Relaxed structures: Sn2Si3Ge4C

Hydrostatic pressure was applied to Sn2Si3Ge4C. The atoms and the lattice relaxed at each pressure.

Sn2Si3Ge4C (P3m1), at 2 GPa, relaxed in PBE (GPAW):
{"group": "P3m1", "cell": {"a": 3.909, "c": 16.469}, "sites": [["C", "1b", "1/3", "2/3", 0.7386], ["Ge", "1a", 0, 0, 0.5702], ["Ge", "1a", 0, 0, 0.9122], ["Ge", "1b", "1/3", "2/3", 0.1427], ["Ge", "1c", "2/3", "1/3", 0.3751], ["Si", "1a", 0, 0, 0.4242], ["Si", "1a", 0, 0, 0.7659], ["Si", "1b", "1/3", "2/3", 0.6218], ["Sn", "1b", "1/3", "2/3", 0.9843], ["Sn", "1c", "2/3", "1/3", 0.2149]]}

Sn2Si3Ge4C (P3m1), at 4 GPa, relaxed in PBE (GPAW):
{"group": "P3m1", "cell": {"a": 3.87, "c": 16.366}, "sites": [["C", "1b", "1/3", "2/3", 0.739], ["Ge", "1a", 0, 0, 0.5702], ["Ge", "1a", 0, 0, 0.9113], ["Ge", "1b", "1/3", "2/3", 0.1424], ["Ge", "1c", "2/3", "1/3", 0.3752], ["Si", "1a", 0, 0, 0.4245], ["Si", "1a", 0, 0, 0.7652], ["Si", "1b", "1/3", "2/3", 0.622], ["Sn", "1b", "1/3", "2/3", 0.9846], ["Sn", "1c", "2/3", "1/3", 0.2155]]}

Sn2Si3Ge4C (P3m1), at 8 GPa, relaxed in PBE (GPAW):
{"group": "P3m1", "cell": {"a": 3.802, "c": 16.205}, "sites": [["C", "1b", "1/3", "2/3", 0.7398], ["Ge", "1a", 0, 0, 0.5702], ["Ge", "1a", 0, 0, 0.9096], ["Ge", "1b", "1/3", "2/3", 0.1418], ["Ge", "1c", "2/3", "1/3", 0.3753], ["Si", "1a", 0, 0, 0.4251], ["Si", "1a", 0, 0, 0.7639], ["Si", "1b", "1/3", "2/3", 0.6225], ["Sn", "1b", "1/3", "2/3", 0.9849], ["Sn", "1c", "2/3", "1/3", 0.2167]]}
